Relaxed structures: LaIrNi

In LaIrNi, every Ni atom was replaced by Cu, Pt or Au. Each began in the structure of LaIrNi, and the atoms and the lattice relaxed within its symmetry.

LaIrNi (P-6m2), relaxed in PBEsol (our DFT code):
{"group": "P-6m2", "cell": {"a": 4.126, "c": 4.032}, "sites": [["Ir", "1d", "1/3", "2/3", 0.5], ["La", "1e", "2/3", "1/3", 0], ["Ni", "1b", 0, 0, 0.5]]}

LaIrNi (P-6m2), relaxed in BLYP (VASP):
{"group": "P-6m2", "cell": {"a": 4.251, "c": 4.188}, "sites": [["Ir", "1d", "1/3", "2/3", 0.5], ["La", "1e", "2/3", "1/3", 0], ["Ni", "1b", 0, 0, 0.5]]}

LaIrNi (P-6m2), relaxed in GAM (VASP):
{"group": "P-6m2", "cell": {"a": 4.267, "c": 4.009}, "sites": [["Ir", "1d", "1/3", "2/3", 0.5], ["La", "1e", "2/3", "1/3", 0], ["Ni", "1b", 0, 0, 0.5]]}

LaIrCu (P-6m2), relaxed in PBEsol (our DFT code):
{"group": "P-6m2", "cell": {"a": 4.246, "c": 3.916}, "sites": [["Cu", "1b", 0, 0, 0.5], ["Ir", "1d", "1/3", "2/3", 0.5], ["La", "1e", "2/3", "1/3", 0]]}

LaIrCu (P-6m2), relaxed in BLYP (VASP):
{"group": "P-6m2", "cell": {"a": 4.382, "c": 4.078}, "sites": [["Cu", "1b", 0, 0, 0.5], ["Ir", "1d", "1/3", "2/3", 0.5], ["La", "1e", "2/3", "1/3", 0]]}

LaIrCu (P-6m2), relaxed in GAM (VASP) (doubtful: it relaxed to a cell whose proportions differ from the given one's by over 8%):
{"group": "P-6m2", "cell": {"a": 4.454, "c": 3.798}, "sites": [["Cu", "1b", 0, 0, 0.5], ["Ir", "1d", "1/3", "2/3", 0.5], ["La", "1e", "2/3", "1/3", 0]]}

LaIrPt (P-6m2), relaxed in PBEsol (our DFT code):
{"group": "P-6m2", "cell": {"a": 4.344, "c": 4.018}, "sites": [["Ir", "1d", "1/3", "2/3", 0.5], ["La", "1e", "2/3", "1/3", 0], ["Pt", "1b", 0, 0, 0.5]]}

LaIrPt (P-6m2), relaxed in BLYP (VASP):
{"group": "P-6m2", "cell": {"a": 4.468, "c": 4.19}, "sites": [["Ir", "1d", "1/3", "2/3", 0.5], ["La", "1e", "2/3", "1/3", 0], ["Pt", "1b", 0, 0, 0.5]]}

LaIrPt (P-6m2), relaxed in GAM (VASP):
{"group": "P-6m2", "cell": {"a": 4.459, "c": 4.046}, "sites": [["Ir", "1d", "1/3", "2/3", 0.5], ["La", "1e", "2/3", "1/3", 0], ["Pt", "1b", 0, 0, 0.5]]}

LaIrAu (P-6m2), unstable to distortion according to a learned potential, relaxed in PBEsol (our DFT code):
{"group": "P-6m2", "cell": {"a": 4.488, "c": 3.891}, "sites": [["Au", "1b", 0, 0, 0.5], ["Ir", "1d", "1/3", "2/3", 0.5], ["La", "1e", "2/3", "1/3", 0]]}

LaIrAu (P-6m2), unstable to distortion according to a learned potential, relaxed in BLYP (VASP):
{"group": "P-6m2", "cell": {"a": 4.635, "c": 4.063}, "sites": [["Au", "1b", 0, 0, 0.5], ["Ir", "1d", "1/3", "2/3", 0.5], ["La", "1e", "2/3", "1/3", 0]]}

LaIrAu (P-6m2), unstable to distortion according to a learned potential, relaxed in GAM (VASP) (doubtful: it relaxed to a cell whose proportions differ from the given one's by over 8%):
{"group": "P-6m2", "cell": {"a": 4.7, "c": 3.78}, "sites": [["Au", "1b", 0, 0, 0.5], ["Ir", "1d", "1/3", "2/3", 0.5], ["La", "1e", "2/3", "1/3", 0]]}

LaIrPt (P-6m2), held on the lattice of LaIrNi, relaxed in r2SCAN (our DFT code):
{"group": "P-6m2", "cell": {"a": 4.148, "c": 4.113}, "sites": [["Ir", "1d", "1/3", "2/3", 0.5], ["La", "1e", "2/3", "1/3", 0], ["Pt", "1b", 0, 0, 0.5]]}

LaIrPt (P-6m2), held on the lattice of LaIrNi, relaxed in PBEsol (our DFT code):
{"group": "P-6m2", "cell": {"a": 4.126, "c": 4.032}, "sites": [["Ir", "1d", "1/3", "2/3", 0.5], ["La", "1e", "2/3", "1/3", 0], ["Pt", "1b", 0, 0, 0.5]]}

LaIrPt (P-6m2), held on the lattice of LaIrNi, relaxed in BLYP (VASP):
{"group": "P-6m2", "cell": {"a": 4.251, "c": 4.188}, "sites": [["Ir", "1d", "1/3", "2/3", 0.5], ["La", "1e", "2/3", "1/3", 0], ["Pt", "1b", 0, 0, 0.5]]}

LaIrPt (P-6m2), held on the lattice of LaIrNi, relaxed in GAM (VASP):
{"group": "P-6m2", "cell": {"a": 4.267, "c": 4.009}, "sites": [["Ir", "1d", "1/3", "2/3", 0.5], ["La", "1e", "2/3", "1/3", 0], ["Pt", "1b", 0, 0, 0.5]]}
